Relaxed structures: ZrB2

One point defect at a time was put into ZrB2: B vacancy; Zr vacancy. The perfect cell has 24 atoms. Its lattice was held, and the atoms relaxed.

A neutral B vacancy in ZrB2 (P6/mmm), 24-atom cell, relaxed in r2SCAN (VASP):
{"group": "P-6m2", "cell": {"a": 6.336, "c": 7.105}, "sites": [["B", "1c", "1/3", "2/3", 0], ["B", "1d", "1/3", "2/3", 0.5], ["B", "1f", "2/3", "1/3", 0.5], ["B", "3j", 0.1654, 0.3309, 0], ["B", "3j", 0.3202, 0.1601, 0], ["B", "3k", 0.1663, 0.3327, 0.5], ["B", "3k", 0.3338, 0.1669, 0.5], ["Zr", "2g", 0, 0, 0.2474], ["Zr", "6n", 0.0008, 0.5004, 0.2466]]}

A neutral B vacancy in ZrB2 (P6/mmm), 24-atom cell, relaxed in PBE (GPAW):
{"group": "P-6m2", "cell": {"a": 6.334, "c": 7.073}, "sites": [["B", "1b", 0, 0, 0.5], ["B", "1e", "2/3", "1/3", 0], ["B", "1f", "2/3", "1/3", 0.5], ["B", "3j", 0.0019, 0.501, 0], ["B", "3j", 0.1734, 0.3467, 0], ["B", "3k", 0.0005, 0.5003, 0.5], ["B", "3k", 0.1664, 0.3328, 0.5], ["Zr", "2h", "1/3", "2/3", 0.2481], ["Zr", "6n", 0.334, 0.167, 0.247]]}
